Relaxed structures: Mo6PbS8

Biaxial strain was applied to Mo6PbS8 in the (0001) plane. Positive strain is tensile. Indices refer to the conventional cell of the ordered crystal (R-3). The atoms and the rest of the lattice relaxed, so that the only stress is the imposed one.

Mo6PbS8 (R-3), -3% biaxial strain in the (0001) plane, relaxed in PBEsol (VASP):
{"group": "R-3", "cell": {"a": 8.814, "c": 11.651}, "sites": [["Mo", "18f", 0.0152, 0.8337, 0.401], ["Pb", "3a", 0, 0, 0], ["S", "6c", 0, 0, 0.2461], ["S", "18f", 0.0005, 0.6326, 0.2463]]}

Mo6PbS8 (R-3), -1.5% biaxial strain in the (0001) plane, relaxed in PBEsol (VASP):
{"group": "R-3", "cell": {"a": 8.95, "c": 11.542}, "sites": [["Mo", "18f", 0.0151, 0.8358, 0.4007], ["Pb", "3a", 0, 0, 0], ["S", "6c", 0, 0, 0.2446], ["S", "18f", 0.0043, 0.6329, 0.2478]]}

Mo6PbS8 (R-3), +1.5% biaxial strain in the (0001) plane, relaxed in PBEsol (VASP):
{"group": "R-3", "cell": {"a": 9.223, "c": 11.369}, "sites": [["Mo", "18f", 0.0146, 0.8397, 0.4009], ["Pb", "3a", 0, 0, 0], ["S", "6c", 0, 0, 0.2428], ["S", "18f", 0.0116, 0.6341, 0.2508]]}

Mo6PbS8 (R-3), +3% biaxial strain in the (0001) plane, relaxed in PBEsol (VASP):
{"group": "R-3", "cell": {"a": 9.359, "c": 11.302}, "sites": [["Mo", "18f", 0.0143, 0.1725, 0.4015], ["Pb", "3a", 0, 0, 0], ["S", "6c", 0, 0, 0.2425], ["S", "18f", 0.0151, 0.3804, 0.2524]]}

Mo6PbS8 (R-3), +3% biaxial strain in the (0001) plane, other dimensions held, relaxed in PBEsol (VASP):
{"group": "R-3", "cell": {"a": 9.359, "c": 11.447}, "sites": [["Mo", "18f", 0.0139, 0.172, 0.4026], ["Pb", "3a", 0, 0, 0], ["S", "6c", 0, 0, 0.2444], ["S", "18f", 0.0152, 0.3798, 0.2519]]}
